As3N5 (C2/c)

As3N5 was modelled from P3N5 (Cc) by replacing P by As.

We optimised the atoms and lattice with plane-wave HSE06 in VASP, keeping the symmetry. For comparison we relaxed it with r2SCAN (VASP) and the machine-learned potential PET-MAD-S 1.6.

Computing times, on virtual CPUs of a shared AMD EPYC server
Method | k-points | One run
HSE06 (VASP) | 3×3×2 | 6.1 min on 12 CPUs
r2SCAN (VASP) | 6×6×3 | 6.4 min on 2 CPUs
SCAN (VASP) | 6×6×3 | 13 min on 2 CPUs
revPBE0 (VASP) | 3×3×2 | 5.5 min on 8 CPUs
HSE06+BSE (VASP) | 6×6×3 | 61 min on 16 CPUs
PET-MAD-S 1.6 | n/a | under 1 s on 1 CPU
One run is the wall time to compute the 16-atom cell from scratch, at fixed geometry with those k-points, plus any analysis of its bands, orbitals and charges, which differs between methods. Semilocal runs correct the energies, forces and stresses of HSE06 (VASP) for a coarse k-mesh, and a single run's time leaves them out. The time of a method with +BSE in its name includes its semilocal bands and screening, but not the run whose gap it borrows.

A machine-learned potential finds that this structure, once disturbed, distorts and gains at least 30 meV per atom. The HSE06 k-mesh is coarse, which can put its gap about 0.05 eV off.

The crystal is monoclinic (C2/c). Its primitive cell in POSCAR format:
As3N5
1.0
4.4009 -3.1097 0.0064
4.4009 3.1097 0.0064
-4.3092 0 8.8653
N As
10 6
Direct
0.7103 0.9825 0.0454
0.9825 0.7103 0.5454
0.716 0.9961 0.3501
0.9961 0.716 0.8501
0.2858 0.0056 0.1586
0.0056 0.2858 0.6586
0.2914 0.0193 0.4634
0.0193 0.2914 0.9634
0.5009 0.5009 0.7544
0.5009 0.5009 0.2544
0.9783 0.0234 0.0044
0.0234 0.9783 0.5044
0.5654 0.1603 0.1933
0.1603 0.5654 0.6933
0.4364 0.8414 0.3155
0.8414 0.4364 0.8155

Property | Method and value
Band gap (eV) | HSE06 gives 3.44, r2SCAN gives 2.29
Formation energy (eV/atom) | HSE06 gives 0.730, r2SCAN gives 0.681, PET-MAD-S 1.6 gives 0.715
Volume per atom (Å³) | HSE06 gives 15.18, r2SCAN gives 15.26, PET-MAD-S 1.6 gives 15.34
Bulk modulus (GPa) | PET-MAD-S 1.6 gives 88

In HSE06 the gap is direct; the valence edge is mainly N p; the conduction edge is mainly N s and As s. VdW-DF2 in the program VASP disagrees on the formation energy, giving 1.018 eV/atom. Excitons were added by the Bethe-Salpeter equation (HSE06+BSE, in VASP), on r2SCAN bands moved rigidly to the gap of HSE06. The equation's k-mesh and limited bands can put its refractive index 5% off, or 10% near the absorption edge. HSE06's gap is often 1 to 3 eV too narrow in a wide-gap crystal, and about 1 eV in a thin film, which puts the excitons too low by as much, and an index up to 15% too high. In HSE06+BSE, the mean refractive index at 589 nm is 2.21.

At 0 K, PBEsol in the program VASP finds it unstable, with imaginary vibration at the zone centre (down to 197i cm⁻¹). In HSE06 it is unstable against its elements.